Computed properties of Ti5CrMn6 (Immm)

Ti5CrMn6 was modelled from V5CrMn6 (Immm) by replacing V by Ti.

The geometry is from r2SCAN (VASP, 500 eV cutoff) under symmetry constraints. Values from PBEsol (GPAW) and the machine-learned potential MACE-MPA-0 follow a separate relaxation.

Computing times, on virtual CPUs of a shared Intel Xeon server
Method | k-points | One run
r2SCAN (VASP) | 7×7×7 | not given
PBEsol (GPAW) | 7×7×7 | 4.4 min on 8 CPUs
MACE-MPA-0 | n/a | under 1 s on 1 CPU
One run is the wall time to compute the 12-atom cell from scratch, at fixed geometry with those k-points, plus any analysis of its bands, orbitals and charges, which differs between methods.

The properties listed below are for a state with no moment on Cr or Mn. The formation energy's elemental references include antiferromagnetic fcc Mn. The density of states is a broadened average over interpolated bands, and can be 20% or more from the value at the Fermi level itself.

Formation energy (eV/atom): r2SCAN gives −0.010, PBEsol gives −0.266, MACE-MPA-0 gives −0.267
Volume per atom (Å³): r2SCAN gives 12.60, PBEsol gives 12.37, MACE-MPA-0 gives 12.92
Bulk modulus (GPa): MACE-MPA-0 gives 175
Density of states within 0.4 eV of E_F (states/eV per atom): r2SCAN gives 0.94, PBEsol gives 0.93

It has no band gap in r2SCAN, and the states at the Fermi level are mainly Mn d.

At 0 K, MACE-MPA-0 finds no imaginary vibration in a supercell of 48 atoms.

data_Ti5CrMn6
_symmetry_space_group_name_H-M 'Immm'
_symmetry_Int_Tables_number 71
_cell_length_a 4.153
_cell_length_b 5.87
_cell_length_c 12.409
_cell_angle_alpha 90
_cell_angle_beta 90
_cell_angle_gamma 90
loop_
_atom_site_label
_atom_site_fract_x
_atom_site_fract_y
_atom_site_fract_z
Ti1 0 0 0
Ti2 0 0 0.3338
Ti3 0.5 0 0.1664
Cr1 0 0.5 0
Mn1 0 0.239 0.5
Mn2 0 0.2561 0.1615